Relaxed structures: SnGe2SeTe2

Films of SnGe2SeTe2 with (11-20) faces were cut to different thicknesses. Each has the bulk's composition, and bare surfaces. The in-plane lattice was held at the bulk's, and all atoms relaxed.

SnGe2SeTe2 (P3m1), relaxed in r2SCAN (VASP):
{"group": "P3m1", "cell": {"a": 4.197, "c": 11.085}, "sites": [["Ge", "1b", "1/3", "2/3", 0.3328], ["Ge", "1c", "2/3", "1/3", 0.6632], ["Se", "1b", "1/3", "2/3", 0.8519], ["Sn", "1a", 0, 0, 0.981], ["Te", "1a", 0, 0, 0.532], ["Te", "1c", "2/3", "1/3", 0.2021]]}

The (11-20) surface of SnGe2SeTe2 (P3m1), 4.2 Å film, relaxed in r2SCAN (VASP):
12
Lattice="11.0846 0 0 0 7.2686 0 0 0 15.1105" pbc="T T F"
Sn 0.102 3.481 6.563
Te 5.242 3.708 6.574
Te 8.954 6.17 6.635
Ge 3.672 5.986 6.654
Ge 7.271 1.089 6.832
Se 1.773 1.373 6.97
Se 1.773 5.007 8.141
Ge 7.271 4.723 8.279
Te 5.242 0.073 8.537
Ge 3.672 2.352 8.456
Te 8.954 2.535 8.476
Sn 0.102 7.115 8.548

The (11-20) surface of SnGe2SeTe2 (P3m1), 6.3 Å film, relaxed in r2SCAN (VASP):
18
Lattice="11.0846 0 0 0 7.2686 0 0 0 17.2209" pbc="T T F"
Te 8.74 6.144 6.522
Sn 0.277 3.502 6.592
Te 5.159 3.728 6.583
Se 1.604 1.344 6.674
Ge 7.42 1.021 6.767
Ge 3.681 5.795 6.766
Sn 0.041 0.093 8.61
Te 5.38 0.08 8.61
Ge 3.597 2.432 8.61
Te 9.146 2.605 8.61
Se 1.891 4.95 8.61
Ge 7.222 4.919 8.61
Ge 7.42 1.021 10.454
Se 1.604 1.344 10.547
Ge 3.681 5.795 10.455
Sn 0.277 3.502 10.628
Te 5.159 3.728 10.638
Te 8.74 6.144 10.699

The (11-20) surface of SnGe2SeTe2 (P3m1), 8.4 Å film, relaxed in r2SCAN (VASP):
24
Lattice="11.0846 0 0 0 7.2686 0 0 0 19.3314" pbc="T T F"
Te 5.237 3.721 6.505
Te 8.923 6.151 6.467
Sn 0.162 3.514 6.569
Ge 7.305 1.054 6.716
Se 1.755 1.361 6.75
Ge 3.63 5.921 6.729
Ge 7.282 4.766 8.217
Ge 3.66 2.359 8.343
Se 1.764 4.971 8.333
Te 8.941 2.508 8.419
Sn 0.072 7.205 8.397
Te 5.294 0.08 8.493
Te 5.294 3.714 10.838
Sn 0.072 3.57 10.935
Te 8.941 6.143 10.912
Se 1.764 1.337 10.998
Ge 3.66 5.994 10.989
Ge 7.282 1.132 11.115
Ge 3.63 2.286 12.602
Ge 7.305 4.688 12.615
Se 1.755 4.995 12.582
Te 5.237 0.086 12.827
Sn 0.162 7.148 12.763
Te 8.923 2.517 12.864
